Relaxed structures: Mn2AuZn

A uniaxial stress strained Mn2AuZn along [110]. Positive strain is tensile. The atoms and the rest of the lattice relaxed, so that the only stress is the imposed one.

Mn2AuZn (P4/mmm), -1% uniaxial strain along [110], spin-polarized, relaxed in PBEsol (GPAW):
{"group": "Cmmm", "cell": {"a": 4.438, "b": 4.46, "c": 5.758}, "sites": [["Au", "2c", 0, 0.5, 0.5], ["Mn", "4k", 0, 0, 0.2338], ["Zn", "2b", 0, 0.5, 0]]}

Mn2AuZn (P4/mmm), +1% uniaxial strain along [110], spin-polarized, relaxed in PBEsol (GPAW):
{"group": "Cmmm", "cell": {"a": 4.502, "b": 4.527, "c": 5.637}, "sites": [["Au", "2c", 0, 0.5, 0.5], ["Mn", "4k", 0, 0, 0.2351], ["Zn", "2b", 0, 0.5, 0]]}

Mn2AuZn (P4/mmm), +2% uniaxial strain along [110], spin-polarized, relaxed in PBEsol (GPAW):
{"group": "Cmmm", "cell": {"a": 4.519, "b": 4.572, "c": 5.588}, "sites": [["Au", "2c", 0, 0.5, 0.5], ["Mn", "4k", 0, 0, 0.2358], ["Zn", "2b", 0, 0.5, 0]]}

Mn2AuZn (P4/mmm), +2% uniaxial strain along [110], other dimensions held, spin-polarized, relaxed in PBEsol (GPAW):
{"group": "Cmmm", "cell": {"a": 4.483, "b": 4.572, "c": 5.692}, "sites": [["Au", "2c", 0, 0.5, 0.5], ["Mn", "4k", 0, 0, 0.2356], ["Zn", "2b", 0, 0.5, 0]]}
